Relaxed structures: PbMnI4

Biaxial strain was applied to PbMnI4 in the (0001) plane. Positive strain is tensile. Indices refer to the conventional cell of the ordered crystal (R-3m). The atoms and the rest of the lattice relaxed, so that the only stress is the imposed one.

PbMnI4 (R-3m), -0.5% biaxial strain in the (0001) plane, spin-polarized, relaxed in PBE+D3(BJ):
{"group": "R-3m", "cell": {"a": 4.24, "c": 41.975}, "sites": [["I", "6c", 0, 0, 0.1287], ["I", "6c", 0, 0, 0.2842], ["Mn", "3b", 0, 0, 0.5], ["Pb", "3a", 0, 0, 0]]}

PbMnI4 (R-3m), +0.5% biaxial strain in the (0001) plane, spin-polarized, relaxed in PBE+D3(BJ):
{"group": "R-3m", "cell": {"a": 4.283, "c": 41.677}, "sites": [["I", "6c", 0, 0, 0.1289], ["I", "6c", 0, 0, 0.2843], ["Mn", "3b", 0, 0, 0.5], ["Pb", "3a", 0, 0, 0]]}

PbMnI4 (R-3m), +1% biaxial strain in the (0001) plane, spin-polarized, relaxed in PBE+D3(BJ):
{"group": "R-3m", "cell": {"a": 4.304, "c": 41.526}, "sites": [["I", "6c", 0, 0, 0.1289], ["I", "6c", 0, 0, 0.2844], ["Mn", "3b", 0, 0, 0.5], ["Pb", "3a", 0, 0, 0]]}

PbMnI4 (R-3m), +1% biaxial strain in the (0001) plane, other dimensions held, spin-polarized, relaxed in PBE+D3(BJ):
{"group": "R-3m", "cell": {"a": 4.304, "c": 41.828}, "sites": [["I", "6c", 0, 0, 0.1291], ["I", "6c", 0, 0, 0.2847], ["Mn", "3b", 0, 0, 0.5], ["Pb", "3a", 0, 0, 0]]}
